Cubic NaCo4Sb12 from first principles

This crystal was derived from NaFe4Sb12 (Im-3) by replacing Fe by Co.

The geometry is from r2SCAN (500 eV cutoff) under symmetry constraints. Values from PBEsol and the machine-learned potential PET-OMat-S follow a separate relaxation.

Computing times, on virtual CPUs of a shared Intel Xeon (Granite Rapids) server
Method | k-points | One run
r2SCAN | 5×5×5 | 2.8 min on 1 CPU
PBEsol | 5×5×5 | 2 min on 1 CPU
r2SCAN+rVV10 | 5×5×5 | 1.9 min on 1 CPU
PET-OMat-S | n/a | under 1 s on 1 CPU
One run is the wall time to compute the 17-atom cell from scratch, at fixed geometry with those k-points, plus any analysis of its bands, orbitals and charges, which differs between methods.

The properties listed below are for a state with no moment on Co. The density of states is a broadened average over interpolated bands, and can be 20% or more from the value at the Fermi level itself.

data_NaCo4Sb12
_symmetry_space_group_name_H-M 'Im-3'
_symmetry_Int_Tables_number 204
_cell_length_a 9.115
_cell_length_b 9.115
_cell_length_c 9.115
_cell_angle_alpha 90
_cell_angle_beta 90
_cell_angle_gamma 90
loop_
_atom_site_label
_atom_site_fract_x
_atom_site_fract_y
_atom_site_fract_z
Na1 0 0 0
Co1 0.25 0.25 0.25
Sb1 0 0.3353 0.1597

At 0 K, PET-OMat-S finds no imaginary vibration at the zone centre.

Method | Formation energy (eV/atom) | Volume per atom (Å³) | Bulk modulus (GPa) | Density of states within 0.4 eV of E_F (states/eV per atom)
r2SCAN | −0.161 | 22.28 | n/a | 0.36
PBEsol | −0.234 | 21.76 | n/a | 0.36
PET-OMat-S | −0.189 | 22.69 | 80 | n/a

It has no band gap in r2SCAN, and the states at the Fermi level are mainly Co d and Sb p.